Crystal record: CsRbAgCl7 (I-4m2)

This crystal was modelled from Cs2AgCl7 (C2/m) by replacing 50% of the Cs by Rb in an ordered pattern.

Method
Structure relaxed by r2SCAN in our DFT code. Also run on that structure: G0W0@HSE06 (VASP). Relaxed separately: PBEsol (our DFT code).

Computing times, on virtual CPUs of a shared AMD EPYC server
Method | k-points | One run
r2SCAN (our DFT code) | 4×4×4 | 48 s on 1 CPU
PBEsol (our DFT code) | 4×4×4 | 30 s on 1 CPU
r2SCAN+D4 (our DFT code) | 4×4×4 | 23 s on 1 CPU
TM (VASP) | 4×4×4 | not given
HSE06 (our DFT code) | 2×2×2 | 36 s on 1 CPU
RS-DDH (our DFT code) | 2×2×2 | 37 s on 1 CPU
G0W0@HSE06 (VASP) | 2×2×2 | not given
evGW@r2SCAN (VASP) | 2×2×2 | not given
One run is the wall time to compute the 10-atom cell from scratch, at fixed geometry with those k-points, plus any analysis of its bands, orbitals and charges, which differs between methods. One run of RS-DDH (our DFT code) leaves out the run for its permittivity.

A machine-learned potential finds that this structure, once disturbed, distorts and gains at least 13 meV per atom. The G0W0@HSE06 gap is rough, as its basis and k-mesh aren't fully converged.

Structure
{"space_group": "I-4m2 (No. 119)", "abc_angstrom": [7.645, 7.645, 10.467], "angles": [90, 90, 90], "sites": [["Cl", "2b", 0, 0, 0.5], ["Cl", "4e", 0, 0, 0.2813], ["Cl", "8g", 0.2153, 0.2153, 0], ["Ag", "2a", 0, 0, 0], ["Rb", "2d", 0.5, 0, 0.25], ["Cs", "2c", 0, 0.5, 0.25]]}

Ag has 6 Cl at 2.33 to 2.94 Å.

Stability
At 0 K, r2SCAN finds a vibration that is very soft or unstable.

Properties
Property | r2SCAN | G0W0@HSE06 | PBEsol
Band gap (eV) | 1.06 | 2.94 | 0.91
Formation energy (eV/atom) | −1.147 | n/a | −1.028
Volume per atom (Å³) | 30.59 | n/a | 29.19
Harmonic-mean electron mass (m_e) | 0.512 | n/a | 0.384

In r2SCAN the valence edge is mainly Cl p; the conduction edge is mainly Cl p and Ag d. evGW@r2SCAN tends to overestimate gaps. The self-consistent evGW@r2SCAN in the program VASP gives a band gap of 3.01 eV.